Computed properties of Li4CaCdSi2 (R-3m)

Li4CaCdSi2 was derived from Li4CaCdGe2 (R-3m; itself made from Li2CaGe by substitution) by replacing Ge by Si.

How was it computed?
PBE: plane-wave DFT (GPAW), gave the structure
SevenNet-0: machine-learned potential, relaxed for itself

Computing times, on virtual CPUs of a shared server
Method | k-points | One run
PBE (GPAW) | 10×10×10 | 3.9 min on 8 CPUs
r2SCAN+rVV10 (VASP) | 10×10×10 | not given
SevenNet-0 | n/a | under 1 s on 1 CPU
One run is the wall time to compute the 8-atom cell from scratch, at fixed geometry with those k-points, plus any analysis of its bands, orbitals and charges, which differs between methods.

A machine-learned potential finds that this structure, once disturbed, distorts and gains at least 50 meV per atom. The density of states is a broadened average over interpolated bands, and can be 20% or more from the value at the Fermi level itself.

Where are the atoms?
data_Li4CaCdSi2
_symmetry_space_group_name_H-M 'R-3m'
_symmetry_Int_Tables_number 166
_cell_length_a 4.573
_cell_length_b 4.573
_cell_length_c 22.93
_cell_angle_alpha 90
_cell_angle_beta 90
_cell_angle_gamma 120
loop_
_atom_site_label
_atom_site_fract_x
_atom_site_fract_y
_atom_site_fract_z
Li1 0 0 0.3859
Li2 0 0 0.1311
Ca1 0 0 0
Si1 0 0 0.253
Cd1 0 0 0.5

What is known of its stability?
At 0 K, local-orbital PBEsol in the program SIESTA finds no imaginary vibration at the zone centre, though SevenNet-0 finds it unstable, with imaginary vibration at the zone centre (down to 53i cm⁻¹).

What does the calculation predict?
Property | PBE | SevenNet-0
Formation energy (eV/atom) | −0.205 | −0.235
Volume per atom (Å³) | 17.30 | 16.82
Density of states at E_F (states/eV per atom) | 0.21 | n/a
Highest phonon at Γ (cm⁻¹) | n/a | 379

It has no band gap in PBE.